Cr2CN (Pmmn)

This crystal was built from Mo2CN (Cm; itself made from MoN by substitution) by replacing Mo by Cr.

How was it computed?
r2SCAN: meta-GGA DFT (VASP), gave the structure
PBEsol: plane-wave DFT (VASP), relaxed for itself
PET-OMat-S: machine-learned potential, relaxed for itself

Computing times, on virtual CPUs of a shared Intel Xeon server
Method | k-points | One run
r2SCAN (VASP) | 13×6×7 | not given
r2SCAN (GPAW) | 13×6×7 | 6.1 min on 8 CPUs
PBEsol (VASP) | 13×6×7 | not given
LAK (VASP) | 13×6×7 | not given
PET-OMat-S | n/a | under 1 s on 1 CPU
One run is the wall time to compute the 8-atom cell from scratch, at fixed geometry with those k-points, plus any analysis of its bands, orbitals and charges, which differs between methods.

The properties listed below are for a state with no moment on Cr. The formation energy's elemental references include diamond-cubic C. The density of states is a broadened average over interpolated bands, and can be 20% or more from the value at the Fermi level itself.

Where are the atoms?
The crystal is orthorhombic (Pmmn). Its primitive cell in fractional coordinates:
a, b, c = 2.704, 5.149, 4.703 Å; α, β, γ = 90°, 90°, 90°
C 0.5 0.7591 0.8334
C 0 0.2591 0.6666
N 0.5 0.2591 0.1675
N 0 0.7591 0.3325
Cr 0.5 0.5098 0.5018
Cr 0.5 0.0085 0.5018
Cr 0 0.0098 0.9982
Cr 0 0.5085 0.9982

What does the calculation predict?
Property | r2SCAN | PBEsol | PET-OMat-S
Formation energy (eV/atom) | −0.208 | −0.433 | −0.283
Volume per atom (Å³) | 8.19 | 7.97 | 8.27
Bulk modulus (GPa) | n/a | 376 | n/a
Density of states at E_F (states/eV per atom) | 0.50 | 0.48 | n/a
Shear modulus (GPa) | n/a | 293 | n/a
Debye temperature from elasticity (K) | n/a | 1081 | n/a
Highest phonon at Γ (cm⁻¹) | n/a | 751 | 694

It has no band gap in r2SCAN, and the states at the Fermi level are mainly Cr d.

What is known of its stability?
At 0 K, PBEsol finds no imaginary vibration at the zone centre, though PET-OMat-S finds it unstable, with imaginary vibration at the zone centre (down to 71i cm⁻¹).